Crystal record: Sc5RhCu4 (P4/mmm)

Sc5RhCu4 was derived from Sc5RhPd4 (P4/mmm) by replacing Pd by Zn, then replacing Zn by Cu.

Method
VASP relaxed the cell in r2SCAN, with PBE PAW potentials (Sc_sv, Cu, Rh_pv), a 500 eV cutoff, Gaussian smearing of 0.1 eV. A copy was also relaxed with PBEsol (VASP) and the machine-learned potential PET-OMAD-S.

Computing times, on virtual CPUs of a shared Intel Xeon server
Method | k-points | One run
r2SCAN (VASP) | 11×11×2 | 3.7 min on 8 CPUs
PBEsol (VASP) | 11×11×2 | 3.9 min on 2 CPUs
TM (VASP) | 11×11×2 | 14 min on 4 CPUs
PET-OMAD-S | n/a | under 1 s on 1 CPU
One run is the wall time to compute the 10-atom cell from scratch, at fixed geometry with those k-points, plus any analysis of its bands, orbitals and charges, which differs between methods.

The density of states is a broadened average over interpolated bands, and can be 20% or more from the value at the Fermi level itself.

Structure
Tetragonal, P4/mmm (No. 123), with a = 3.226 Å, c = 16.288 Å
Sc 1a (0, 0, 0), 2g (0, 0, 0.2006), 2g (0, 0, 0.4009)
Rh 1d (1/2, 1/2, 1/2)
Cu 2h (1/2, 1/2, 0.0985), 2h (1/2, 1/2, 0.3007)

Stability
At 0 K, PET-OMAD-S finds no imaginary vibration in a supercell of 40 atoms.

Properties
Property | r2SCAN | PBEsol | PET-OMAD-S
Formation energy (eV/atom) | −0.439 | −0.405 | −0.421
Volume per atom (Å³) | 16.95 | 16.50 | 16.44
Bulk modulus (GPa) | n/a | n/a | 98
Density of states at E_F (states/eV per atom) | 0.58 | 0.65 | n/a

It has no band gap in r2SCAN.